Relaxed structures: Sn3GeO4

Hydrostatic pressure was applied to Sn3GeO4. The atoms and the lattice relaxed at each pressure.

Sn3GeO4 (C2/m), unstable to distortion according to a learned potential, relaxed in rev-vdW-DF2 (VASP):
{"group": "C2/m", "cell": {"a": 24.168, "b": 4.519, "c": 5.231, "beta": 101.4}, "sites": [["Ge", "4i", 0.2018, 0.5, 0.4804], ["O", "4i", 0.0311, 0, 0.7517], ["O", "4i", 0.033, 0.5, 0.2488], ["O", "4i", 0.2207, 0.5, 0.8587], ["O", "4i", 0.2211, 0, 0.5598], ["Sn", "4i", 0.0586, 0.5, 0.8678], ["Sn", "4i", 0.0598, 0, 0.3725], ["Sn", "4i", 0.1919, 0, 0.9318]]}

Sn3GeO4 (C2/m), at 1.5 GPa, relaxed in rev-vdW-DF2 (VASP):
{"group": "C2/m", "cell": {"a": 23.515, "b": 4.502, "c": 5.124, "beta": 101.95}, "sites": [["Ge", "4i", 0.2001, 0.5, 0.4737], ["O", "4i", 0.0316, 0, 0.7587], ["O", "4i", 0.0339, 0.5, 0.2554], ["O", "4i", 0.2192, 0.5, 0.8591], ["O", "4i", 0.2201, 0, 0.5559], ["Sn", "4i", 0.0604, 0.5, 0.8679], ["Sn", "4i", 0.0618, 0, 0.3731], ["Sn", "4i", 0.1901, 0, 0.9345]]}

Sn3GeO4 (C2/m), at 3 GPa, relaxed in rev-vdW-DF2 (VASP):
{"group": "C2/m", "cell": {"a": 23.106, "b": 4.486, "c": 5.042, "beta": 102.2}, "sites": [["Ge", "4i", 0.1989, 0.5, 0.4694], ["O", "4i", 0.0318, 0, 0.7636], ["O", "4i", 0.0344, 0.5, 0.2599], ["O", "4i", 0.2182, 0.5, 0.86], ["O", "4i", 0.2195, 0, 0.5533], ["Sn", "4i", 0.0616, 0.5, 0.8669], ["Sn", "4i", 0.063, 0, 0.3722], ["Sn", "4i", 0.1888, 0, 0.9375]]}

Sn3GeO4 (C2/m), at 4.5 GPa, relaxed in rev-vdW-DF2 (VASP):
{"group": "C2/m", "cell": {"a": 22.814, "b": 4.473, "c": 4.972, "beta": 102.46}, "sites": [["Ge", "4i", 0.198, 0.5, 0.4658], ["O", "4i", 0.032, 0, 0.7678], ["O", "4i", 0.0348, 0.5, 0.264], ["O", "4i", 0.2174, 0.5, 0.8611], ["O", "4i", 0.2191, 0, 0.551], ["Sn", "4i", 0.0626, 0.5, 0.8658], ["Sn", "4i", 0.064, 0, 0.3709], ["Sn", "4i", 0.1879, 0, 0.9398]]}

Sn3GeO4 (C2/m), at 6 GPa, relaxed in rev-vdW-DF2 (VASP):
{"group": "C2/m", "cell": {"a": 22.577, "b": 4.459, "c": 4.914, "beta": 102.5}, "sites": [["Ge", "4i", 0.1972, 0, 0.9636], ["O", "4i", 0.0322, 0.5, 0.2708], ["O", "4i", 0.035, 0, 0.7668], ["O", "4i", 0.2169, 0, 0.3626], ["O", "4i", 0.2188, 0.5, 0.0494], ["Sn", "4i", 0.0633, 0, 0.3635], ["Sn", "4i", 0.0647, 0.5, 0.8685], ["Sn", "4i", 0.1872, 0.5, 0.4425]]}
